Relaxed structures: RhNiAl2

The outermost plane of Al on both faces of a (110) film of RhNiAl2 was replaced by Ti, Co or Ga. The film has 24 atoms in its cell. They relaxed, at the in-plane lattice that an earlier step gave it.

A (110) film of RhNiAl2, about 12 Å thick, relaxed in PBEsol:
24
Lattice="4.1417 0 0 0 5.8572 0 0 0 23.3555" pbc="T T F"
Al 0 1.48 6.406
Al 0 4.377 6.406
Rh 2.071 0 6.587
Ni 2.071 2.929 6.647
Ni 0 0 8.611
Al 2.071 1.452 8.557
Rh 0 2.929 8.623
Al 2.071 4.405 8.557
Al 0 1.461 10.644
Ni 2.071 2.929 10.638
Al 0 4.397 10.644
Rh 2.071 0 10.65
Ni 0 0 12.717
Al 2.071 1.468 12.711
Rh 0 2.929 12.705
Al 2.071 4.389 12.711
Rh 2.071 0 14.732
Ni 2.071 2.929 14.745
Al 0 1.476 14.798
Al 0 4.381 14.798
Ni 0 0 16.709
Rh 0 2.929 16.769
Al 2.071 1.449 16.949
Al 2.071 4.409 16.949

A (110) film of RhNiAl2, about 12 Å thick, relaxed in r2SCAN:
24
Lattice="4.1417 0 0 0 5.8572 0 0 0 23.3555" pbc="T T F"
Al 0 1.484 6.401
Al 0 4.373 6.401
Rh 2.071 0 6.572
Ni 2.071 2.929 6.635
Al 2.071 1.451 8.546
Al 2.071 4.406 8.546
Ni 0 0 8.605
Rh 0 2.929 8.622
Rh 2.071 0 10.648
Al 0 1.461 10.643
Ni 2.071 2.929 10.637
Al 0 4.396 10.643
Ni 0 0 12.718
Al 2.071 1.468 12.713
Rh 0 2.929 12.707
Al 2.071 4.389 12.713
Rh 2.071 0 14.734
Al 0 1.477 14.809
Ni 2.071 2.929 14.75
Al 0 4.38 14.809
Ni 0 0 16.721
Rh 0 2.929 16.784
Al 2.071 1.444 16.955
Al 2.071 4.413 16.955

A (110) film of RhNiAl2, about 12 Å thick, with Ti for the outermost Al, relaxed in PBEsol:
24
Lattice="4.1417 0 0 0 5.8572 0 0 0 23.5447" pbc="T T F"
Ti 0 1.467 6.453
Ti 0 4.39 6.453
Rh 2.071 0 6.675
Ni 2.071 2.929 6.749
Rh 0 2.929 8.621
Ni 0 0 8.659
Al 2.071 1.446 8.68
Al 2.071 4.411 8.68
Al 0 1.46 10.72
Ni 2.071 2.929 10.737
Al 0 4.397 10.72
Rh 2.071 0 10.778
Ni 0 0 12.807
Al 2.071 1.468 12.825
Rh 0 2.929 12.767
Al 2.071 4.389 12.825
Rh 2.071 0 14.923
Al 0 1.482 14.865
Ni 2.071 2.929 14.886
Al 0 4.375 14.865
Ni 0 0 16.796
Rh 0 2.929 16.87
Ti 2.071 1.462 17.092
Ti 2.071 4.396 17.092

A (110) film of RhNiAl2, about 12 Å thick, with Ti for the outermost Al, relaxed in r2SCAN:
24
Lattice="4.1417 0 0 0 5.8572 0 0 0 23.5447" pbc="T T F"
Ti 0 1.47 6.426
Ti 0 4.387 6.426
Rh 2.071 0 6.666
Ni 2.071 2.929 6.737
Rh 0 2.929 8.624
Ni 0 0 8.659
Al 2.071 1.446 8.673
Al 2.071 4.411 8.673
Al 0 1.461 10.717
Ni 2.071 2.929 10.736
Al 0 4.397 10.717
Rh 2.071 0 10.776
Ni 0 0 12.809
Al 2.071 1.468 12.827
Rh 0 2.929 12.768
Al 2.071 4.389 12.827
Rh 2.071 0 14.921
Al 0 1.483 14.872
Ni 2.071 2.929 14.886
Al 0 4.375 14.872
Ni 0 0 16.808
Rh 0 2.929 16.879
Ti 2.071 1.459 17.118
Ti 2.071 4.399 17.118

A (110) film of RhNiAl2, about 12 Å thick, with Co for the outermost Al, spin-polarized, relaxed in PBEsol:
24
Lattice="4.1417 0 0 0 5.8572 0 0 0 23.5447" pbc="T T F"
Rh 2.071 0 6.7
Co 0 1.419 6.683
Co 0 4.438 6.683
Ni 2.071 2.929 6.762
Al 2.071 1.446 8.646
Al 2.071 4.411 8.646
Ni 0 0 8.717
Rh 0 2.929 8.681
Al 0 1.466 10.732
Ni 2.071 2.929 10.735
Al 0 4.392 10.732
Rh 2.071 0 10.754
Ni 0 0 12.81
Al 2.071 1.463 12.813
Rh 0 2.929 12.791
Al 2.071 4.394 12.813
Ni 2.071 2.929 14.828
Rh 2.071 0 14.863
Al 0 1.483 14.898
Al 0 4.375 14.898
Ni 0 0 16.783
Rh 0 2.929 16.845
Co 2.071 1.51 16.861
Co 2.071 4.347 16.861

A (110) film of RhNiAl2, about 12 Å thick, with Co for the outermost Al, spin-polarized, relaxed in r2SCAN:
24
Lattice="4.1417 0 0 0 5.8572 0 0 0 23.5447" pbc="T T F"
Co 0 1.48 6.565
Co 0 4.377 6.565
Rh 2.071 0 6.739
Ni 2.071 2.929 6.79
Ni 0 0 8.678
Al 2.071 1.445 8.678
Rh 0 2.929 8.685
Al 2.071 4.412 8.678
Al 0 1.461 10.708
Al 0 4.396 10.708
Rh 2.071 0 10.772
Ni 2.071 2.929 10.751
Ni 0 0 12.794
Al 2.071 1.468 12.836
Rh 0 2.929 12.773
Al 2.071 4.389 12.836
Rh 2.071 0 14.86
Al 0 1.484 14.866
Ni 2.071 2.929 14.866
Al 0 4.374 14.866
Ni 0 0 16.755
Rh 0 2.929 16.806
Co 2.071 1.448 16.98
Co 2.071 4.409 16.98

A (110) film of RhNiAl2, about 12 Å thick, with Ga for the outermost Al, relaxed in PBEsol:
24
Lattice="4.1417 0 0 0 5.8572 0 0 0 23.5447" pbc="T T F"
Ga 0 1.497 6.438
Ga 0 4.36 6.438
Rh 2.071 0 6.675
Ni 2.071 2.929 6.731
Ni 0 0 8.705
Al 2.071 1.452 8.654
Rh 0 2.929 8.735
Al 2.071 4.405 8.654
Rh 2.071 0 10.745
Al 0 1.46 10.736
Ni 2.071 2.929 10.741
Al 0 4.398 10.736
Ni 0 0 12.804
Al 2.071 1.469 12.809
Rh 0 2.929 12.8
Al 2.071 4.388 12.809
Rh 2.071 0 14.81
Ni 2.071 2.929 14.839
Al 0 1.477 14.891
Al 0 4.381 14.891
Ni 0 0 16.814
Rh 0 2.929 16.87
Ga 2.071 1.432 17.107
Ga 2.071 4.425 17.107

A (110) film of RhNiAl2, about 12 Å thick, with Ga for the outermost Al, relaxed in r2SCAN:
24
Lattice="4.1417 0 0 0 5.8572 0 0 0 23.5447" pbc="T T F"
Ga 0 1.502 6.422
Ga 0 4.355 6.422
Rh 2.071 0 6.66
Ni 2.071 2.929 6.718
Al 2.071 1.45 8.644
Al 2.071 4.407 8.644
Ni 0 0 8.701
Rh 0 2.929 8.732
Rh 2.071 0 10.742
Al 0 1.46 10.734
Ni 2.071 2.929 10.739
Al 0 4.397 10.734
Ni 0 0 12.806
Al 2.071 1.469 12.811
Rh 0 2.929 12.802
Al 2.071 4.389 12.811
Rh 2.071 0 14.812
Ni 2.071 2.929 14.843
Al 0 1.478 14.901
Al 0 4.379 14.901
Ni 0 0 16.827
Rh 0 2.929 16.885
Ga 2.071 1.427 17.122
Ga 2.071 4.431 17.122
